Relaxed structures: LaCoNiP2

Biaxial strain was applied to LaCoNiP2 in the (001) plane. Positive strain is tensile. The atoms and the rest of the lattice relaxed, so that the only stress is the imposed one.

LaCoNiP2 (I-4m2), spin-polarized, relaxed in HSE06:
{"group": "I-4m2", "cell": {"a": 3.888, "c": 10.598}, "sites": [["Co", "2c", 0, 0.5, 0.25], ["La", "2a", 0, 0, 0], ["Ni", "2d", 0, 0.5, 0.75], ["P", "4e", 0, 0, 0.3599]]}

LaCoNiP2 (I-4m2), spin-polarized, relaxed in HSE12 (doubtful: it relaxed to a cell whose proportions differ from the given one's by over 8%):
{"group": "I-4m2", "cell": {"a": 3.907, "c": 10.515}, "sites": [["Co", "2c", 0, 0.5, 0.25], ["La", "2a", 0, 0, 0], ["Ni", "2d", 0, 0.5, 0.75], ["P", "4e", 0, 0, 0.3607]]}

LaCoNiP2 (I-4m2), -1% biaxial strain in the (001) plane, spin-polarized, relaxed in r2SCAN (doubtful: two programs disagree under PBEsol):
{"group": "I-4m2", "cell": {"a": 3.769, "c": 11.278}, "sites": [["Co", "2c", 0, 0.5, 0.25], ["La", "2a", 0, 0, 0], ["Ni", "2d", 0, 0.5, 0.75], ["P", "4e", 0, 0, 0.3551]]}

LaCoNiP2 (I-4m2), -1% biaxial strain in the (001) plane, spin-polarized, relaxed in PBEsol (doubtful: two programs disagree under PBEsol):
{"group": "I-4m2", "cell": {"a": 3.755, "c": 10.972}, "sites": [["Co", "2c", 0, 0.5, 0.25], ["La", "2a", 0, 0, 0], ["Ni", "2d", 0, 0.5, 0.75], ["P", "4e", 0, 0, 0.3569]]}

LaCoNiP2 (I-4m2), -1% biaxial strain in the (001) plane, spin-polarized, relaxed in HSE06:
{"group": "I-4m2", "cell": {"a": 3.849, "c": 10.751}, "sites": [["Co", "2c", 0, 0.5, 0.25], ["La", "2a", 0, 0, 0], ["Ni", "2d", 0, 0.5, 0.75], ["P", "4e", 0, 0, 0.3594]]}

LaCoNiP2 (I-4m2), -1% biaxial strain in the (001) plane, spin-polarized, relaxed in HSE12 (doubtful):
{"group": "I-4m2", "cell": {"a": 3.867, "c": 10.655}, "sites": [["Co", "2c", 0, 0.5, 0.25], ["La", "2a", 0, 0, 0], ["Ni", "2d", 0, 0.5, 0.75], ["P", "4e", 0, 0, 0.3603]]}

LaCoNiP2 (I-4m2), +1% biaxial strain in the (001) plane, spin-polarized, relaxed in r2SCAN (doubtful: two programs disagree under PBEsol):
{"group": "I-4m2", "cell": {"a": 3.845, "c": 10.979}, "sites": [["Co", "2c", 0, 0.5, 0.25], ["La", "2a", 0, 0, 0], ["Ni", "2d", 0, 0.5, 0.75], ["P", "4e", 0, 0, 0.3555]]}

LaCoNiP2 (I-4m2), +1% biaxial strain in the (001) plane, spin-polarized, relaxed in PBEsol (doubtful: two programs disagree under PBEsol):
{"group": "I-4m2", "cell": {"a": 3.831, "c": 10.537}, "sites": [["Co", "2c", 0, 0.5, 0.25], ["La", "2a", 0, 0, 0], ["Ni", "2d", 0, 0.5, 0.75], ["P", "4e", 0, 0, 0.3574]]}

LaCoNiP2 (I-4m2), +1% biaxial strain in the (001) plane, spin-polarized, relaxed in HSE06:
{"group": "I-4m2", "cell": {"a": 3.927, "c": 10.464}, "sites": [["Co", "2c", 0, 0.5, 0.25], ["La", "2a", 0, 0, 0], ["Ni", "2d", 0, 0.5, 0.75], ["P", "4e", 0, 0, 0.3603]]}

LaCoNiP2 (I-4m2), +1% biaxial strain in the (001) plane, spin-polarized, relaxed in HSE12 (doubtful: it relaxed to a cell whose proportions differ from the given one's by over 8%):
{"group": "I-4m2", "cell": {"a": 3.945, "c": 10.361}, "sites": [["Co", "2c", 0, 0.5, 0.25], ["La", "2a", 0, 0, 0], ["Ni", "2d", 0, 0.5, 0.75], ["P", "4e", 0, 0, 0.3615]]}

LaCoNiP2 (I-4m2), +2% biaxial strain in the (001) plane, spin-polarized, relaxed in r2SCAN (doubtful: two programs disagree under PBEsol):
{"group": "I-4m2", "cell": {"a": 3.883, "c": 10.826}, "sites": [["Co", "2c", 0, 0.5, 0.25], ["La", "2a", 0, 0, 0], ["Ni", "2d", 0, 0.5, 0.75], ["P", "4e", 0, 0, 0.3558]]}

LaCoNiP2 (I-4m2), +2% biaxial strain in the (001) plane, spin-polarized, relaxed in PBEsol (doubtful: two programs disagree under PBEsol):
{"group": "I-4m2", "cell": {"a": 3.869, "c": 10.277}, "sites": [["Co", "2c", 0, 0.5, 0.25], ["La", "2a", 0, 0, 0], ["Ni", "2d", 0, 0.5, 0.75], ["P", "4e", 0, 0, 0.3582]]}

LaCoNiP2 (I-4m2), +2% biaxial strain in the (001) plane, spin-polarized, relaxed in HSE06:
{"group": "I-4m2", "cell": {"a": 3.966, "c": 10.323}, "sites": [["Co", "2c", 0, 0.5, 0.25], ["La", "2a", 0, 0, 0], ["Ni", "2d", 0, 0.5, 0.75], ["P", "4e", 0, 0, 0.361]]}

LaCoNiP2 (I-4m2), +2% biaxial strain in the (001) plane, spin-polarized, relaxed in HSE12 (doubtful: it relaxed to a cell whose proportions differ from the given one's by over 8%):
{"group": "I-4m2", "cell": {"a": 3.984, "c": 9.625}, "sites": [["Co", "2c", 0, 0.5, 0.25], ["La", "2a", 0, 0, 0], ["Ni", "2d", 0, 0.5, 0.75], ["P", "4e", 0, 0, 0.3755]]}

LaCoNiP2 (I-4m2), +2% biaxial strain in the (001) plane, other dimensions held, spin-polarized, relaxed in r2SCAN (doubtful: two programs disagree under PBEsol):
{"group": "I-4m2", "cell": {"a": 3.883, "c": 11.129}, "sites": [["Co", "2c", 0, 0.5, 0.25], ["La", "2a", 0, 0, 0], ["Ni", "2d", 0, 0.5, 0.75], ["P", "4e", 0, 0, 0.354]]}

LaCoNiP2 (I-4m2), +2% biaxial strain in the (001) plane, other dimensions held, spin-polarized, relaxed in PBEsol (doubtful: two programs disagree under PBEsol):
{"group": "I-4m2", "cell": {"a": 3.869, "c": 10.761}, "sites": [["Co", "2c", 0, 0.5, 0.25], ["La", "2a", 0, 0, 0], ["Ni", "2d", 0, 0.5, 0.75], ["P", "4e", 0, 0, 0.3546]]}

LaCoNiP2 (I-4m2), +2% biaxial strain in the (001) plane, other dimensions held, spin-polarized, relaxed in HSE06:
{"group": "I-4m2", "cell": {"a": 3.966, "c": 10.596}, "sites": [["Co", "2c", 0, 0.5, 0.25], ["La", "2a", 0, 0, 0], ["Ni", "2d", 0, 0.5, 0.75], ["P", "4e", 0, 0, 0.3587]]}

LaCoNiP2 (I-4m2), +2% biaxial strain in the (001) plane, other dimensions held, spin-polarized, relaxed in HSE12 (doubtful: it relaxed to a cell whose proportions differ from the given one's by over 8%):
{"group": "I-4m2", "cell": {"a": 3.984, "c": 10.517}, "sites": [["Co", "2c", 0, 0.5, 0.25], ["La", "2a", 0, 0, 0], ["Ni", "2d", 0, 0.5, 0.75], ["P", "4e", 0, 0, 0.3595]]}
